Relaxed structures: LaAgSb2

One point defect at a time was put into LaAgSb2: Ag vacancy; Sb vacancy (4-fold site); La vacancy. The perfect cell has 32 atoms. Its lattice was held, and the atoms relaxed.

LaAgSb2 (P4/nmm), relaxed in r2SCAN (VASP):
{"group": "P4/nmm", "origin": 2, "cell": {"a": 4.403, "c": 11.088}, "sites": [["Ag", "2a", 0.25, 0.75, 0], ["La", "2c", 0.25, 0.25, 0.7382], ["Sb", "2b", 0.25, 0.75, 0.5], ["Sb", "2c", 0.25, 0.25, 0.1674]]}

A neutral Ag vacancy in LaAgSb2 (P4/nmm), 32-atom cell, relaxed in r2SCAN (VASP):
{"group": "I-4m2", "cell": {"a": 8.805, "c": 22.177}, "sites": [["Ag", "2b", 0, 0, 0.5], ["Ag", "4f", 0, 0.5, 0.0016], ["Ag", "8g", 0.249, 0.249, 0.5], ["La", "8i", 0, 0.2484, 0.1285], ["La", "8i", 0, 0.2544, 0.6301], ["Sb", "2c", 0, 0.5, 0.25], ["Sb", "2d", 0, 0.5, 0.75], ["Sb", "4e", 0, 0, 0.2496], ["Sb", "8h", 0.2499, 0.2501, 0.75], ["Sb", "8i", 0, 0.2478, 0.9201], ["Sb", "8i", 0, 0.2482, 0.4156]]}

A neutral Ag vacancy in LaAgSb2 (P4/nmm), 32-atom cell, relaxed in PBEsol (VASP):
{"group": "I-4m2", "cell": {"a": 8.747, "c": 21.356}, "sites": [["Ag", "2b", 0, 0, 0.5], ["Ag", "4f", 0, 0.5, 0.0018], ["Ag", "8g", 0.2475, 0.2475, 0.5], ["La", "8i", 0, 0.2486, 0.1274], ["La", "8i", 0, 0.2547, 0.6289], ["Sb", "2c", 0, 0.5, 0.25], ["Sb", "2d", 0, 0.5, 0.75], ["Sb", "4e", 0, 0, 0.2497], ["Sb", "8h", 0.2497, 0.2503, 0.75], ["Sb", "8i", 0, 0.2463, 0.9199], ["Sb", "8i", 0, 0.248, 0.4135]]}

A neutral Sb vacancy (4-fold site) in LaAgSb2 (P4/nmm), 32-atom cell, relaxed in r2SCAN (VASP):
{"group": "I4mm", "cell": {"a": 8.805, "c": 22.177}, "sites": [["Ag", "8d", 0, 0.2297, 0.7447], ["Ag", "8d", 0, 0.2483, 0.2511], ["La", "2a", 0, 0, 0.3818], ["La", "2a", 0, 0, 0.8803], ["La", "4b", 0, 0.5, 0.3822], ["La", "8c", 0.2461, 0.2461, 0.1202], ["Sb", "2a", 0, 0, 0.1646], ["Sb", "4b", 0, 0.5, 0.1684], ["Sb", "8c", 0.2482, 0.2482, 0.8325], ["Sb", "8d", 0, 0.2488, 0.5022], ["Sb", "8d", 0, 0.2494, 0.0012]]}

A neutral Sb vacancy (4-fold site) in LaAgSb2 (P4/nmm), 32-atom cell, relaxed in PBEsol (VASP):
{"group": "I4mm", "cell": {"a": 8.747, "c": 21.356}, "sites": [["Ag", "8d", 0, 0.2314, 0.7457], ["Ag", "8d", 0, 0.2475, 0.2507], ["La", "2a", 0, 0, 0.3796], ["La", "2a", 0, 0, 0.8792], ["La", "4b", 0, 0.5, 0.3802], ["La", "8c", 0.2477, 0.2477, 0.122], ["Sb", "2a", 0, 0, 0.1624], ["Sb", "4b", 0, 0.5, 0.1672], ["Sb", "8c", 0.2483, 0.2483, 0.8337], ["Sb", "8d", 0, 0.2492, 0.5015], ["Sb", "8d", 0, 0.2499, 0.0012]]}

A neutral La vacancy in LaAgSb2 (P4/nmm), 32-atom cell, relaxed in r2SCAN (VASP):
{"group": "I4mm", "cell": {"a": 8.805, "c": 22.177}, "sites": [["Ag", "8d", 0, 0.2485, 0.2512], ["Ag", "8d", 0, 0.2493, 0.7507], ["La", "2a", 0, 0, 0.8793], ["La", "4b", 0, 0.5, 0.3804], ["La", "8c", 0.25, 0.25, 0.1195], ["Sb", "2a", 0, 0, 0.1667], ["Sb", "2a", 0, 0, 0.6672], ["Sb", "4b", 0, 0.5, 0.1671], ["Sb", "8c", 0.2479, 0.2479, 0.3325], ["Sb", "8d", 0, 0.2489, 0.4986], ["Sb", "8d", 0, 0.251, 0.0005]]}

A neutral La vacancy in LaAgSb2 (P4/nmm), 32-atom cell, relaxed in PBEsol (VASP):
{"group": "I4mm", "cell": {"a": 8.747, "c": 21.356}, "sites": [["Ag", "8d", 0, 0.2484, 0.2508], ["Ag", "8d", 0, 0.2499, 0.7512], ["La", "2a", 0, 0, 0.8776], ["La", "4b", 0, 0.5, 0.3787], ["La", "8c", 0.2498, 0.2498, 0.6209], ["Sb", "2a", 0, 0, 0.1647], ["Sb", "2a", 0, 0, 0.6663], ["Sb", "4b", 0, 0.5, 0.1652], ["Sb", "8c", 0.2459, 0.2459, 0.3349], ["Sb", "8d", 0, 0.2489, 0.4979], ["Sb", "8d", 0, 0.2512, 0.0004]]}
